Relaxed structures from a DFT study of Y on Te's site in TeO2 (P41212)

They can include metastable forms and reference structures, such as a clean host or a free molecule. Learned potentials proposed many of the starting structures, and made any amorphous part.

A periodic cell (O32Te15Y, charge -1), relaxed in HSE06:
48
Lattice="-9.6885 0 0 0 -9.6885 0 -4.8443 -4.8443 7.7035" pbc="T T T"
Te -9.493 -4.713 0.023
Te -4.666 -4.666 0
Y -0.077 -0.077 0
O -8.068 -6.062 0.527
O -7.981 -1.296 0.504
O -2.937 -1.076 0.471
O -3.131 -5.953 0.583
O -4.147 -3.465 1.349
O -4.175 -8.395 1.39
O -8.982 -8.446 1.535
O -8.951 -3.65 1.462
Te -7.588 -7.255 1.937
Te -7.39 -2.306 1.913
Te -2.532 -2.253 1.887
Te -2.593 -7.099 1.965
O -10.804 -10.382 2.301
O -10.906 -5.561 2.423
O -6.124 -10.343 2.462
O -6.071 -5.474 2.493
O -8.497 -11.462 3.332
O -3.639 -11.356 3.272
O -8.521 -6.567 3.424
O -3.665 -6.562 3.396
Te -9.76 -9.868 3.818
Te -4.984 -9.828 3.853
Te -9.832 -4.988 3.853
Te -5.024 -4.916 3.887
O -11.406 -8.508 4.308
O -11.412 -3.676 4.28
O -6.511 -8.483 4.431
O -6.617 -3.651 4.373
O -5.497 -10.968 5.243
O -10.319 -10.914 5.212
O -10.405 -6.062 5.282
O -5.538 -5.96 5.404
Te -11.944 -7.435 5.739
Te -12.098 -12.433 5.767
Te -7.153 -12.23 5.791
Te -7.097 -7.376 5.816
O -13.291 -4.137 6.168
O -8.494 -4.106 6.241
O -13.238 -9.019 6.314
O -8.31 -8.991 6.355
O -10.798 -7.975 7.12
O -10.907 -12.912 7.178
O -6.141 -12.826 7.2
O -5.92 -7.781 7.233
Te -9.557 -14.336 7.679

A periodic cell (O32Te15Y, net moment 1 μB), relaxed in HSE06:
48
Lattice="-9.6885 0 0 0 -9.6885 0 -4.8443 -4.8443 7.7035" pbc="T T T"
Te -9.491 -4.738 0.017
Te -4.671 -4.668 0.032
Y -0.141 -0.09 0.028
O -8.098 -6.143 0.499
O -8.03 -1.282 0.504
O -2.951 -1.093 0.477
O -3.138 -5.917 0.625
O -4.153 -8.404 1.395
O -4.19 -3.44 1.378
O -8.915 -3.695 1.46
O -9.019 -8.507 1.659
Te -7.594 -7.301 1.927
Te -7.415 -2.296 1.91
Te -2.58 -2.3 1.893
Te -2.586 -7.089 1.984
O -10.831 -10.364 2.259
O -10.864 -5.58 2.414
O -6.133 -10.337 2.471
O -6.048 -5.504 2.49
O -8.554 -11.45 3.321
O -3.612 -11.367 3.319
O -8.48 -6.585 3.433
O -3.644 -6.56 3.425
Te -9.818 -9.864 3.764
Te -9.772 -5.047 3.839
Te -4.999 -9.824 3.862
Te -5.026 -4.912 3.89
O -11.408 -8.526 4.286
O -11.395 -3.695 4.254
O -6.618 -3.642 4.347
O -6.509 -8.481 4.445
O -10.492 -10.94 5.186
O -5.509 -10.967 5.255
O -10.398 -6.09 5.267
O -5.523 -5.919 5.444
Te -11.949 -12.417 5.731
Te -11.938 -7.452 5.732
Te -7.134 -12.227 5.777
Te -7.099 -7.388 5.842
O -8.455 -4.144 6.244
O -13.256 -3.98 6.219
O -13.223 -9.057 6.309
O -8.327 -8.993 6.373
O -10.809 -7.981 7.127
O -10.816 -12.844 7.157
O -6.127 -12.818 7.195
O -5.916 -7.775 7.254
Te -9.507 -14.362 7.691

A periodic cell (O32Te15Y, charge +3), relaxed in HSE06:
48
Lattice="-9.6885 0 0 0 -9.6885 0 -4.8443 -4.8443 7.7035" pbc="T T T"
Y -0.511 -0.501 0.005
Te -9.405 -4.723 0.097
O -8.145 -1.096 0.515
O -2.985 -1.129 0.459
O -3.032 -5.787 0.57
O -8.2 -6.226 0.833
O -4.245 -8.158 1.231
O -4.306 -3.555 1.42
O -8.941 -3.558 1.494
Te -2.701 -2.411 1.838
Te -7.439 -2.12 1.881
Te -2.627 -6.949 1.956
O -10.899 -10.464 2.211
Te -7.461 -7.209 2.247
O -6.106 -10.277 2.42
O -10.769 -5.647 2.406
O -9 -8.726 2.479
O -5.965 -5.603 2.573
O -3.657 -11.388 3.288
O -8.494 -11.243 3.419
O -3.592 -6.214 3.463
Te -9.883 -9.895 3.632
O -8.33 -6.449 3.692
Te -4.986 -9.835 3.848
Te -9.784 -4.94 3.852
O -11.296 -3.489 4.016
Te -5.051 -5.041 4.083
O -11.067 -8.44 4.243
O -6.396 -3.65 4.293
O -6.535 -8.494 4.407
O -10.449 -10.813 5.138
O -3.882 -4.159 5.238
O -5.431 -10.947 5.281
O -10.491 -5.925 5.296
Te -12.055 -12.31 5.462
O -5.619 -6.057 5.505
Te -11.8 -7.47 5.746
Te -6.965 -12.276 5.824
Te -7.253 -7.551 5.861
O -8.404 -4.088 6.207
O -8.409 -9.159 6.256
O -13.005 -9.086 6.472
O -11.073 -13.051 6.876
O -10.633 -7.877 7.126
O -5.944 -12.979 7.195
O -5.98 -7.853 7.243
Te -9.566 -14.247 7.606
Te -9.58 -9.578 7.696

A periodic cell (O32Te15Y, charge +2, net moment 1 μB), relaxed in DD-RSH-CAM:
48
Lattice="-9.6885 0 0 0 -9.6885 0 -4.8443 -4.8443 7.7035" pbc="T T T"
Te -9.434 -4.69 0.02
O -7.797 -5.853 0.468
O -2.972 -1.138 0.487
O -8.722 -8.434 0.6
O -3.165 -5.915 0.595
O -8.194 -1.31 0.571
O -4.089 -8.407 1.378
O -4.19 -3.486 1.356
O -9.019 -3.66 1.487
Te -7.274 -6.905 1.913
Te -7.475 -2.289 1.917
Te -2.675 -2.347 1.892
Te -2.652 -7.02 1.99
O -10.777 -10.34 2.261
O -6.184 -10.394 2.464
O -6.153 -5.459 2.555
O -11.138 -5.434 2.551
O -8.69 -6.601 3.035
O -8.559 -11.449 3.347
O -3.672 -11.391 3.286
O -3.839 -6.554 3.341
Te -9.765 -9.869 3.734
Te -5.058 -9.903 3.849
Te -9.884 -5.041 3.849
Te -5.024 -4.922 3.964
O -11.398 -8.685 4.358
O -6.546 -8.519 4.414
O -6.605 -3.716 4.351
O -11.445 -3.848 4.665
O -10.302 -11 5.142
O -10.277 -6.296 5.148
O -5.549 -11.03 5.234
O -5.495 -5.933 5.438
Te -11.864 -7.497 5.708
Te -7.133 -12.321 5.781
Te -11.748 -12.119 5.786
Te -7.19 -7.52 5.807
O -8.505 -4.175 6.212
O -8.331 -9.034 6.343
O -13.252 -8.934 6.32
O -13.279 -13.566 7.101
O -6.154 -13.04 7.127
O -10.759 -8.01 7.104
O -10.698 -12.642 7.231
O -5.982 -7.816 7.212
Te -9.534 -14.278 7.679
Te -9.516 -9.516 7.701
Y -5.321 -5.322 7.701

A periodic cell (O32Te15Y, charge +1), relaxed in DD-RSH-CAM:
48
Lattice="-9.6885 0 0 0 -9.6885 0 -4.8443 -4.8443 7.7035" pbc="T T T"
Te -9.482 -4.684 0.034
Te -4.618 -4.665 0.037
Y -0.31 -0.338 0.177
O -8.071 -1.255 0.511
O -8.201 -6.123 0.564
O -2.839 -1.052 0.55
O -3.116 -5.909 0.658
O -4.16 -8.353 1.391
O -4.168 -3.418 1.352
O -8.909 -3.636 1.453
O -9.138 -8.532 1.684
Te -7.721 -7.324 1.912
Te -7.385 -2.273 1.868
Te -2.611 -2.32 1.913
Te -2.598 -7.074 1.999
O -10.747 -10.465 2.38
O -6.104 -10.306 2.374
O -10.944 -5.571 2.477
O -6.035 -5.582 2.51
O -8.401 -11.402 3.339
O -3.626 -11.296 3.269
O -8.563 -6.557 3.394
O -3.638 -6.599 3.436
Te -9.715 -9.822 3.769
Te -5.011 -9.785 3.762
Te -9.825 -5.076 3.86
Te -5.033 -5.004 3.894
O -6.605 -3.665 4.277
O -11.348 -8.632 4.352
O -6.53 -8.525 4.432
O -11.514 -3.737 4.415
O -10.297 -11.037 5.149
O -5.535 -10.971 5.096
O -10.396 -6.14 5.257
O -5.587 -6.027 5.382
Te -7.04 -12.177 5.604
Te -11.787 -12.134 5.673
Te -11.888 -7.515 5.743
Te -7.081 -7.414 5.808
O -4.539 -13.363 6.382
O -13.175 -9.064 6.365
O -8.27 -9.024 6.412
O -8.294 -4.041 6.364
O -5.76 -12.843 6.922
O -10.87 -12.92 7.095
O -10.755 -8.011 7.112
O -5.894 -7.737 7.223
Te -9.461 -14.283 7.675

A periodic cell (O32Te15Y, net moment 1 μB), relaxed in DD-RSH-CAM:
48
Lattice="-9.6885 0 0 0 -9.6885 0 -4.8443 -4.8443 7.7035" pbc="T T T"
Te -9.472 -4.724 0.021
Te -4.634 -4.643 0.014
Y -0.081 -0.035 0.027
O -8.024 -1.284 0.51
O -3.006 -1.087 0.491
O -8.121 -6.112 0.569
O -3.144 -5.894 0.644
O -4.147 -8.378 1.361
O -8.92 -3.669 1.437
O -4.177 -3.437 1.356
O -8.985 -8.505 1.648
Te -7.605 -7.275 1.949
Te -7.446 -2.289 1.914
Te -2.616 -2.276 1.881
Te -2.61 -7.067 1.98
O -10.853 -10.351 2.255
O -10.893 -5.594 2.439
O -6.168 -10.357 2.501
O -6.109 -5.54 2.565
O -8.594 -11.439 3.281
O -3.639 -11.356 3.289
O -8.536 -6.607 3.425
O -3.673 -6.547 3.395
Te -9.842 -9.868 3.738
Te -9.796 -5.076 3.834
Te -5.033 -9.849 3.861
Te -5.047 -4.938 3.903
O -11.401 -8.539 4.294
O -11.376 -3.698 4.259
O -6.601 -3.664 4.389
O -6.487 -8.485 4.458
O -10.527 -10.959 5.131
O -5.537 -10.981 5.234
O -10.432 -6.101 5.242
O -5.506 -5.933 5.447
Te -11.909 -12.404 5.704
Te -11.913 -7.478 5.731
Te -7.127 -12.251 5.784
Te -7.065 -7.403 5.839
O -13.242 -3.936 6.21
O -8.434 -4.138 6.266
O -13.183 -9.059 6.352
O -8.291 -8.975 6.389
O -10.789 -12.834 7.107
O -10.762 -7.998 7.079
O -6.124 -12.823 7.187
O -5.901 -7.802 7.227
Te -9.499 -14.336 7.687

A periodic cell (O32Te15Y, charge -1), relaxed in DD-RSH-CAM:
48
Lattice="-9.6885 0 0 0 -9.6885 0 -4.8443 -4.8443 7.7035" pbc="T T T"
Te -9.475 -4.698 0.027
Te -4.635 -4.634 0
Y -0.054 -0.054 0
O -7.993 -1.292 0.538
O -2.938 -1.058 0.492
O -8.087 -6.033 0.558
O -3.139 -5.925 0.614
O -4.129 -3.439 1.324
O -4.165 -8.367 1.353
O -8.943 -3.632 1.442
O -8.998 -8.412 1.509
Te -7.629 -7.235 1.933
Te -7.404 -2.303 1.927
Te -2.549 -2.223 1.882
Te -2.611 -7.075 1.968
O -10.814 -10.382 2.318
O -6.15 -10.357 2.491
O -10.936 -5.569 2.451
O -6.084 -5.485 2.527
O -3.656 -11.334 3.243
O -8.52 -11.452 3.308
O -8.553 -6.559 3.394
O -3.684 -6.553 3.374
Te -9.774 -9.88 3.812
Te -5.008 -9.853 3.852
Te -9.858 -5.014 3.852
Te -5.036 -4.929 3.893
O -11.397 -8.528 4.33
O -11.403 -3.708 4.311
O -6.609 -3.675 4.395
O -6.489 -8.499 4.461
O -5.513 -10.994 5.214
O -10.329 -10.928 5.178
O -10.414 -6.091 5.253
O -5.538 -5.97 5.386
Te -11.918 -7.455 5.736
Te -12.081 -12.472 5.772
Te -7.146 -12.249 5.777
Te -7.068 -7.392 5.822
O -13.257 -4.154 6.194
O -8.478 -4.097 6.263
O -13.212 -9.008 6.351
O -8.283 -8.974 6.38
O -10.879 -12.932 7.146
O -10.769 -7.983 7.09
O -6.137 -12.837 7.166
O -5.903 -7.782 7.211
Te -9.543 -14.32 7.677

A periodic cell (O32Te15Y, net moment 1 μB), relaxed in DD-RSH-CAM:
48
Lattice="-9.6885 0 0 0 -9.6885 0 -4.8443 -4.8443 7.7035" pbc="T T T"
Te -9.477 -4.722 0.019
Te -4.638 -4.641 0.027
Y -0.114 -0.056 0.044
O -8.119 -6.113 0.54
O -8.041 -1.279 0.53
O -2.972 -1.075 0.501
O -3.145 -5.888 0.655
O -4.142 -8.377 1.362
O -8.917 -3.676 1.438
O -4.176 -3.418 1.352
O -9.022 -8.484 1.631
Te -7.624 -7.286 1.925
Te -7.447 -2.29 1.922
Te -2.599 -2.274 1.887
Te -2.604 -7.067 1.982
O -10.843 -10.355 2.277
O -10.888 -5.594 2.443
O -6.168 -10.356 2.502
O -6.068 -5.522 2.532
O -8.588 -11.447 3.301
O -3.636 -11.346 3.283
O -8.516 -6.592 3.406
O -3.658 -6.552 3.402
Te -9.84 -9.879 3.769
Te -9.787 -5.079 3.836
Te -5.03 -9.843 3.862
Te -5.04 -4.934 3.898
O -11.407 -8.55 4.313
O -11.381 -3.719 4.275
O -6.604 -3.665 4.371
O -6.488 -8.494 4.472
O -10.525 -10.968 5.151
O -5.531 -10.989 5.225
O -10.413 -6.121 5.235
O -5.513 -5.931 5.435
Te -11.91 -12.423 5.717
Te -11.922 -7.474 5.735
Te -7.119 -12.252 5.771
Te -7.064 -7.398 5.842
O -13.212 -3.982 6.233
O -13.2 -9.049 6.344
O -8.429 -4.14 6.263
O -8.291 -8.969 6.404
O -10.783 -12.848 7.113
O -10.778 -7.996 7.091
O -6.108 -12.826 7.166
O -5.901 -7.779 7.233
Te -9.482 -14.338 7.687

A periodic cell (O32Te15Y, charge +3), relaxed in HSE06:
48
Lattice="-9.6885 0 0 0 -9.6885 0 -4.8443 -4.8443 7.7035" pbc="T T T"
Te -4.73 -4.73 -0.001
Y -0.572 -0.569 0.002
Te -9.392 -4.742 0.099
O -8.191 -1.088 0.548
O -2.974 -1.148 0.461
O -3.036 -5.752 0.617
O -8.186 -6.223 0.819
O -4.258 -8.146 1.217
O -4.332 -3.535 1.43
O -8.951 -3.581 1.505
Te -2.716 -2.427 1.842
Te -7.458 -2.119 1.891
Te -2.619 -6.949 1.969
O -10.898 -10.449 2.229
Te -7.42 -7.178 2.249
O -6.125 -10.285 2.433
O -10.768 -5.658 2.425
O -5.954 -5.608 2.519
O -8.933 -8.721 2.599
O -3.65 -11.37 3.285
O -8.524 -11.289 3.434
O -3.615 -6.273 3.47
Te -9.881 -9.9 3.651
O -8.272 -6.384 3.685
Te -4.991 -9.837 3.85
Te -9.767 -4.924 3.852
O -11.231 -3.429 4.021
Te -5.055 -5.037 4.057
O -11.123 -8.461 4.235
O -6.444 -3.679 4.271
O -6.522 -8.492 4.417
O -3.878 -4.089 5.112
O -10.453 -10.799 5.187
O -5.44 -10.968 5.269
O -10.5 -5.925 5.279
Te -12.026 -12.266 5.456
O -5.604 -6.053 5.478
Te -11.796 -7.464 5.736
Te -6.964 -12.3 5.812
Te -7.27 -7.563 5.861
O -8.428 -4.103 6.196
O -8.38 -9.178 6.269
O -12.993 -9.1 6.484
O -11.072 -13.034 6.887
O -10.598 -7.883 7.086
O -5.935 -13.032 7.158
O -5.99 -7.828 7.241
Te -9.589 -14.234 7.603

A periodic cell (O32Te15Y, charge +3), relaxed in DD-RSH-CAM:
48
Lattice="-9.6885 0 0 0 -9.6885 0 -4.8443 -4.8443 7.7035" pbc="T T T"
Y -0.587 -0.583 0.002
Te -9.373 -4.722 0.105
O -2.969 -1.136 0.464
O -8.219 -1.078 0.57
O -3.057 -5.725 0.662
O -8.206 -6.187 0.881
O -4.243 -8.125 1.178
O -4.321 -3.494 1.384
O -8.953 -3.558 1.486
Te -2.741 -2.402 1.828
Te -7.486 -2.099 1.894
Te -2.639 -6.917 1.986
O -10.907 -10.433 2.224
Te -7.449 -7.158 2.273
O -10.782 -5.676 2.447
O -6.158 -10.295 2.462
O -8.928 -8.715 2.629
O -5.971 -5.609 2.581
O -3.674 -11.357 3.248
O -8.549 -11.271 3.397
O -3.626 -6.229 3.455
Te -9.892 -9.902 3.625
O -8.315 -6.397 3.69
Te -5.019 -9.865 3.849
Te -9.79 -4.947 3.852
O -11.243 -3.471 4.016
Te -5.057 -5.047 4.083
O -11.079 -8.473 4.25
O -6.424 -3.704 4.309
O -6.509 -8.516 4.452
O -10.452 -10.816 5.127
O -3.872 -4.084 5.083
O -5.45 -11.001 5.24
O -10.519 -5.939 5.257
Te -12.006 -12.295 5.432
O -5.589 -6.062 5.484
Te -11.765 -7.485 5.719
Te -6.944 -12.326 5.809
Te -7.244 -7.59 5.875
O -8.405 -4.104 6.216
O -8.34 -9.168 6.313
O -12.972 -9.084 6.523
O -11.035 -13.053 6.826
O -10.571 -7.904 7.041
O -5.925 -13.058 7.136
O -5.977 -7.825 7.237
Te -9.57 -14.214 7.596
Te -9.545 -9.545 7.702
